Relaxed structures: Ca3ScCoO6

In Ca3ScCoO6, one Co atom in 4 was replaced by Ni, Zn or Sn. All runs used one cell of 44 atoms, in which the atoms and the lattice relaxed.

Ca3ScCoO6 (R-3c), relaxed in PBEsol:
{"group": "R-3c", "cell": {"a": 9.084, "c": 10.433}, "sites": [["Ca", "18e", 0, 0.3686, 0.25], ["Co", "6b", 0, 0, 0], ["O", "36f", 0.0234, 0.1786, 0.3885], ["Sc", "6a", 0, 0, 0.25]]}

Ni substituting for Co in Ca3ScCoO6 (R-3c), 1 in 4, spin-polarized, relaxed in PBEsol:
{"group": "R-3", "cell": {"a": 9.094, "c": 20.904}, "sites": [["Ca", "18f", 0, 0.3694, 0.8747], ["Ca", "18f", 0.0005, 0.3688, 0.3749], ["Co", "3b", 0, 0, 0.5], ["Co", "6c", 0, 0, 0.2502], ["Ni", "3a", 0, 0, 0], ["O", "18f", 0.0214, 0.844, 0.5557], ["O", "18f", 0.0235, 0.1784, 0.3059], ["O", "18f", 0.024, 0.1786, 0.8054], ["O", "18f", 0.0254, 0.8435, 0.0572], ["Sc", "6c", 0, 0, 0.1253], ["Sc", "6c", 0, 0, 0.3751]]}

Zn substituting for Co in Ca3ScCoO6 (R-3c), 1 in 4, spin-polarized, relaxed in PBEsol:
{"group": "R-3", "cell": {"a": 9.129, "c": 20.991}, "sites": [["Ca", "18f", 0.0009, 0.632, 0.6253], ["Ca", "18f", 0.0011, 0.3693, 0.8738], ["Co", "3b", 0, 0, 0.5], ["Co", "6c", 0, 0, 0.2511], ["O", "18f", 0.0109, 0.8398, 0.555], ["O", "18f", 0.0242, 0.1775, 0.3064], ["O", "18f", 0.0268, 0.1781, 0.8037], ["O", "18f", 0.0321, 0.8406, 0.0612], ["Sc", "6c", 0, 0, 0.1246], ["Sc", "6c", 0, 0, 0.3756], ["Zn", "3a", 0, 0, 0]]}

Sn substituting for Co in Ca3ScCoO6 (R-3c), 1 in 4, spin-polarized, relaxed in PBEsol:
{"group": "R-3", "cell": {"a": 9.19, "c": 21.174}, "sites": [["Ca", "18f", 0.0024, 0.6336, 0.1257], ["Ca", "18f", 0.0148, 0.3706, 0.3764], ["Co", "3b", 0, 0, 0.5], ["Co", "6c", 0, 0, 0.2517], ["O", "18f", 0.0121, 0.8405, 0.5551], ["O", "18f", 0.0218, 0.1791, 0.3077], ["O", "18f", 0.026, 0.1816, 0.8052], ["O", "18f", 0.0378, 0.8472, 0.06], ["Sc", "6c", 0, 0, 0.1327], ["Sc", "6c", 0, 0, 0.3757], ["Sn", "3a", 0, 0, 0]]}
